Relaxed structures: Ta2MoSi2C5

In Ta2MoSi2C5, one Si atom in 8 (site 1 of 2) was replaced by B, Al or Ga. All runs used one cell of 40 atoms, in which the atoms and the lattice relaxed.

Ta2MoSi2C5 (P3m1), relaxed in PBEsol:
{"group": "P3m1", "cell": {"a": 3.196, "c": 13.791}, "sites": [["C", "1a", 0, 0, 0.6576], ["C", "1b", "1/3", "2/3", 0.0433], ["C", "1b", "1/3", "2/3", 0.4336], ["C", "1c", "2/3", "1/3", 0.2578], ["C", "1c", "2/3", "1/3", 0.863], ["Mo", "1a", 0, 0, 0.8011], ["Si", "1c", "2/3", "1/3", 0.001], ["Si", "1c", "2/3", "1/3", 0.4021], ["Ta", "1b", "1/3", "2/3", 0.1975], ["Ta", "1b", "1/3", "2/3", 0.593]]}

B substituting for Si (site 1 of 2) in Ta2MoSi2C5 (P3m1), 1 in 8, relaxed in r2SCAN:
{"group": "P3m1", "cell": {"a": 6.408, "c": 13.692}, "sites": [["B", "1a", 0, 0, 0.9981], ["C", "1a", 0, 0, 0.1227], ["C", "1a", 0, 0, 0.7439], ["C", "1b", "1/3", "2/3", 0.5683], ["C", "1b", "1/3", "2/3", 0.9562], ["C", "1c", "2/3", "1/3", 0.3422], ["C", "3d", 0.0032, 0.5016, 0.1363], ["C", "3d", 0.1664, 0.3328, 0.341], ["C", "3d", 0.3188, 0.1594, 0.9584], ["C", "3d", 0.3331, 0.1665, 0.5679], ["C", "3d", 0.501, 0.0019, 0.7454], ["Mo", "1c", "2/3", "1/3", 0.1976], ["Mo", "3d", 0.1621, 0.3242, 0.1953], ["Si", "1a", 0, 0, 0.6001], ["Si", "3d", 0.5001, 0.0001, 0.9985], ["Si", "3d", 0.5004, 0.0008, 0.5991], ["Ta", "1b", "1/3", "2/3", 0.4059], ["Ta", "1b", "1/3", "2/3", 0.8028], ["Ta", "3d", 0.3314, 0.1657, 0.8064], ["Ta", "3d", 0.3334, 0.1667, 0.4057]]}

B substituting for Si (site 1 of 2) in Ta2MoSi2C5 (P3m1), 1 in 8, relaxed in PBEsol:
{"group": "P3m1", "cell": {"a": 6.363, "c": 13.704}, "sites": [["B", "1a", 0, 0, 0.9966], ["C", "1a", 0, 0, 0.1217], ["C", "1a", 0, 0, 0.7429], ["C", "1b", "1/3", "2/3", 0.5674], ["C", "1b", "1/3", "2/3", 0.957], ["C", "1c", "2/3", "1/3", 0.3411], ["C", "3d", 0.0039, 0.5019, 0.1368], ["C", "3d", 0.1664, 0.3329, 0.3405], ["C", "3d", 0.3156, 0.1578, 0.9594], ["C", "3d", 0.3331, 0.1666, 0.5669], ["C", "3d", 0.5011, 0.0023, 0.7446], ["Mo", "1c", "2/3", "1/3", 0.1974], ["Mo", "3d", 0.1614, 0.3228, 0.1957], ["Si", "1a", 0, 0, 0.5998], ["Si", "3d", 0.5002, 0.0004, 0.9982], ["Si", "3d", 0.5004, 0.0008, 0.5993], ["Ta", "1b", "1/3", "2/3", 0.4068], ["Ta", "1b", "1/3", "2/3", 0.8039], ["Ta", "3d", 0.3311, 0.1656, 0.8074], ["Ta", "3d", 0.3337, 0.1669, 0.4063]]}

Al substituting for Si (site 1 of 2) in Ta2MoSi2C5 (P3m1), 1 in 8, relaxed in r2SCAN:
{"group": "P3m1", "cell": {"a": 6.471, "c": 13.694}, "sites": [["Al", "1a", 0, 0, 0.9968], ["C", "1a", 0, 0, 0.1442], ["C", "1a", 0, 0, 0.7453], ["C", "1b", "1/3", "2/3", 0.5686], ["C", "1b", "1/3", "2/3", 0.9549], ["C", "1c", "2/3", "1/3", 0.3444], ["C", "3d", 0.0007, 0.5004, 0.744], ["C", "3d", 0.1674, 0.3348, 0.3434], ["C", "3d", 0.3329, 0.1665, 0.5684], ["C", "3d", 0.3477, 0.1738, 0.9526], ["C", "3d", 0.5007, 0.0015, 0.1361], ["Mo", "1c", "2/3", "1/3", 0.1984], ["Mo", "3d", 0.1672, 0.3345, 0.1978], ["Si", "1a", 0, 0, 0.5999], ["Si", "3d", 0.5, 0.0001, 0.5982], ["Si", "3d", 0.502, 0.0039, 0.9977], ["Ta", "1b", "1/3", "2/3", 0.4063], ["Ta", "1b", "1/3", "2/3", 0.8012], ["Ta", "3d", 0.3321, 0.166, 0.4061], ["Ta", "3d", 0.3352, 0.1676, 0.8023]]}

Al substituting for Si (site 1 of 2) in Ta2MoSi2C5 (P3m1), 1 in 8, relaxed in PBEsol:
{"group": "P3m1", "cell": {"a": 6.437, "c": 13.686}, "sites": [["Al", "1a", 0, 0, 0.9966], ["C", "1a", 0, 0, 0.1448], ["C", "1a", 0, 0, 0.7447], ["C", "1b", "1/3", "2/3", 0.5676], ["C", "1b", "1/3", "2/3", 0.9556], ["C", "1c", "2/3", "1/3", 0.344], ["C", "3d", 0.001, 0.5005, 0.7432], ["C", "3d", 0.1673, 0.3347, 0.3428], ["C", "3d", 0.3328, 0.1664, 0.5675], ["C", "3d", 0.3479, 0.174, 0.9531], ["C", "3d", 0.5009, 0.0018, 0.1368], ["Mo", "1c", "2/3", "1/3", 0.1986], ["Mo", "3d", 0.1675, 0.335, 0.198], ["Si", "1a", 0, 0, 0.5999], ["Si", "3d", 0.5, 0, 0.598], ["Si", "3d", 0.5016, 0.0031, 0.9976], ["Ta", "1b", "1/3", "2/3", 0.4066], ["Ta", "1b", "1/3", "2/3", 0.802], ["Ta", "3d", 0.3319, 0.166, 0.4065], ["Ta", "3d", 0.3354, 0.1677, 0.803]]}

Ga substituting for Si (site 1 of 2) in Ta2MoSi2C5 (P3m1), 1 in 8, relaxed in r2SCAN:
{"group": "P3m1", "cell": {"a": 6.473, "c": 13.708}, "sites": [["C", "1a", 0, 0, 0.1446], ["C", "1a", 0, 0, 0.7448], ["C", "1b", "1/3", "2/3", 0.5686], ["C", "1b", "1/3", "2/3", 0.955], ["C", "1c", "2/3", "1/3", 0.3444], ["C", "3d", 0.0006, 0.5003, 0.7439], ["C", "3d", 0.1675, 0.3349, 0.3436], ["C", "3d", 0.3329, 0.1664, 0.5683], ["C", "3d", 0.3515, 0.1757, 0.9525], ["C", "3d", 0.5002, 0.0004, 0.1364], ["Ga", "1a", 0, 0, 0.9946], ["Mo", "1c", "2/3", "1/3", 0.1986], ["Mo", "3d", 0.167, 0.334, 0.1981], ["Si", "1a", 0, 0, 0.6], ["Si", "3d", 0.5001, 0.0001, 0.5981], ["Si", "3d", 0.5018, 0.0035, 0.9981], ["Ta", "1b", "1/3", "2/3", 0.4067], ["Ta", "1b", "1/3", "2/3", 0.8011], ["Ta", "3d", 0.3323, 0.1661, 0.4062], ["Ta", "3d", 0.3352, 0.1676, 0.802]]}

Ga substituting for Si (site 1 of 2) in Ta2MoSi2C5 (P3m1), 1 in 8, relaxed in PBEsol:
{"group": "P3m1", "cell": {"a": 6.437, "c": 13.704}, "sites": [["C", "1a", 0, 0, 0.1446], ["C", "1a", 0, 0, 0.7442], ["C", "1b", "1/3", "2/3", 0.5676], ["C", "1b", "1/3", "2/3", 0.9557], ["C", "1c", "2/3", "1/3", 0.3439], ["C", "3d", 0.0008, 0.5004, 0.743], ["C", "3d", 0.1674, 0.3347, 0.343], ["C", "3d", 0.3328, 0.1664, 0.5675], ["C", "3d", 0.3511, 0.1755, 0.953], ["C", "3d", 0.5004, 0.0007, 0.1371], ["Ga", "1a", 0, 0, 0.9942], ["Mo", "1c", "2/3", "1/3", 0.1989], ["Mo", "3d", 0.1671, 0.3342, 0.1984], ["Si", "1a", 0, 0, 0.6], ["Si", "3d", 0.5, 0.0001, 0.5979], ["Si", "3d", 0.5014, 0.0028, 0.998], ["Ta", "1b", "1/3", "2/3", 0.407], ["Ta", "1b", "1/3", "2/3", 0.8019], ["Ta", "3d", 0.3322, 0.1661, 0.4067], ["Ta", "3d", 0.3354, 0.1677, 0.8027]]}
